Relaxed structures: WCr

Films of WCr with (001) faces were cut to different thicknesses. Each has the bulk's composition, and bare surfaces. The in-plane lattice was held at the bulk's, and all atoms relaxed.

WCr (P4/nmm), relaxed in r2SCAN:
{"group": "P4/nmm", "origin": 2, "cell": {"a": 3.021, "c": 6.033}, "sites": [["Cr", "2c", 0.25, 0.25, 0.3826], ["W", "2c", 0.25, 0.25, 0.8606]]}

WCr (P4/nmm), relaxed in PBEsol:
{"group": "P4/nmm", "origin": 2, "cell": {"a": 3.005, "c": 6.005}, "sites": [["Cr", "2c", 0.25, 0.25, 0.383], ["W", "2c", 0.25, 0.25, 0.8605]]}

The (001) surface of WCr (P4/nmm), 6.0 Å film, relaxed in r2SCAN:
4
Lattice="3.0215 0 0 0 3.0215 0 0 0 17.3302" pbc="T T F"
W 1.511 0 6.647
Cr 0 1.511 7.878
Cr 1.511 0 9.452
W 0 1.511 10.683

The (001) surface of WCr (P4/nmm), 6.0 Å film, relaxed in PBEsol:
4
Lattice="3.0048 0 0 0 3.0048 0 0 0 17.3302" pbc="T T F"
W 1.502 0 6.657
Cr 0 1.502 7.888
Cr 1.502 0 9.443
W 0 1.502 10.673

The (001) surface of WCr (P4/nmm), 12.0 Å film, relaxed in r2SCAN:
8
Lattice="3.0215 0 0 0 3.0215 0 0 0 23.3352" pbc="T T F"
W 1.511 0 6.617
Cr 0 1.511 7.925
Cr 1.511 0 9.393
W 0 1.511 10.82
W 1.511 0 12.515
Cr 0 1.511 13.942
Cr 1.511 0 15.41
W 0 1.511 16.719

The (001) surface of WCr (P4/nmm), 12.0 Å film, relaxed in PBEsol:
8
Lattice="3.0048 0 0 0 3.0048 0 0 0 23.3352" pbc="T T F"
W 1.502 0 6.636
Cr 0 1.502 7.945
Cr 1.502 0 9.395
W 0 1.502 10.826
W 1.502 0 12.509
Cr 0 1.502 13.94
Cr 1.502 0 15.39
W 0 1.502 16.699

The (001) surface of WCr (P4/nmm), 18.0 Å film, relaxed in r2SCAN:
12
Lattice="3.0215 0 0 0 3.0215 0 0 0 29.3402" pbc="T T F"
W 1.511 0 6.605
Cr 0 1.511 7.916
Cr 1.511 0 9.375
W 0 1.511 10.812
W 1.511 0 12.497
Cr 0 1.511 13.963
Cr 1.511 0 15.377
W 0 1.511 16.844
W 1.511 0 18.529
Cr 0 1.511 19.965
Cr 1.511 0 21.424
W 0 1.511 22.736

The (001) surface of WCr (P4/nmm), 18.0 Å film, relaxed in PBEsol:
12
Lattice="3.0048 0 0 0 3.0048 0 0 0 29.3402" pbc="T T F"
W 1.502 0 6.638
Cr 0 1.502 7.947
Cr 1.502 0 9.393
W 0 1.502 10.829
W 1.502 0 12.505
Cr 0 1.502 13.967
Cr 1.502 0 15.374
W 0 1.502 16.835
W 1.502 0 18.512
Cr 0 1.502 19.947
Cr 1.502 0 21.393
W 0 1.502 22.702
